Trigonal Mg3Cu2Pb2P4 from first principles

This crystal was modelled from Mg3Cu2Zn2P4 (P-3m1) by replacing Zn by Pb.

Method
The geometry is from r2SCAN (VASP, 500 eV cutoff) under symmetry constraints. Values from PBEsol (GPAW) follow a separate relaxation.

Computing times, on virtual CPUs of a shared Intel Xeon server
Method | k-points | One run
r2SCAN (VASP) | 9×9×3 | not given
r2SCAN (GPAW) | 9×9×3 | 4.1 min on 8 CPUs
PBEsol (GPAW) | 9×9×3 | 2 min on 4 CPUs
HSE06 (VASP) | 10×10×4 | not given
One run is the wall time to compute the 11-atom cell from scratch, at fixed geometry with those k-points, plus any analysis of its bands, orbitals and charges, which differs between methods. HSE06 (VASP) takes its exact exchange from every second k-point along each axis.

An atom moved by 1.0 Å as the cell relaxed, so its bonds may not be those that it was built with. The formation energy's elemental references include orthorhombic P. The density of states is a broadened average over interpolated bands, and can be 20% or more from the value at the Fermi level itself.

Structure
The crystal is trigonal (P-3m1). Its primitive cell in JSON:
{"lattice_angstrom": [[1.9555, 0.0, 3.387], [1.9555, 0.0, -3.387], [0.0, 16.5444, 0.0]], "species": ["Mg", "Mg", "Mg", "P", "P", "P", "P", "Cu", "Cu", "Pb", "Pb"], "fractional": [[0.0, 0.0, 0.0], [0.0, 0.0, 0.214], [0.0, 0.0, 0.786], [0.3333, 0.6667, 0.304], [0.6667, 0.3333, 0.696], [0.3333, 0.6667, 0.8951], [0.6667, 0.3333, 0.1049], [0.3333, 0.6667, 0.1111], [0.6667, 0.3333, 0.8889], [0.3333, 0.6667, 0.6006], [0.6667, 0.3333, 0.3994]]}

Properties
Property | Method and value
Formation energy (eV/atom) | r2SCAN gives −0.379, PBEsol gives −0.318
Volume per atom (Å³) | r2SCAN gives 19.92, PBEsol gives 19.12
Density of states within 0.4 eV of E_F (states/eV per atom) | r2SCAN gives 0.15, PBEsol gives 0.17

It has no band gap in r2SCAN. It has none in HSE06 either.

Stability
At 0 K, the machine-learned potential PET-OMat-S finds it unstable, with imaginary vibration in a supercell of 44 atoms (down to 26i cm⁻¹).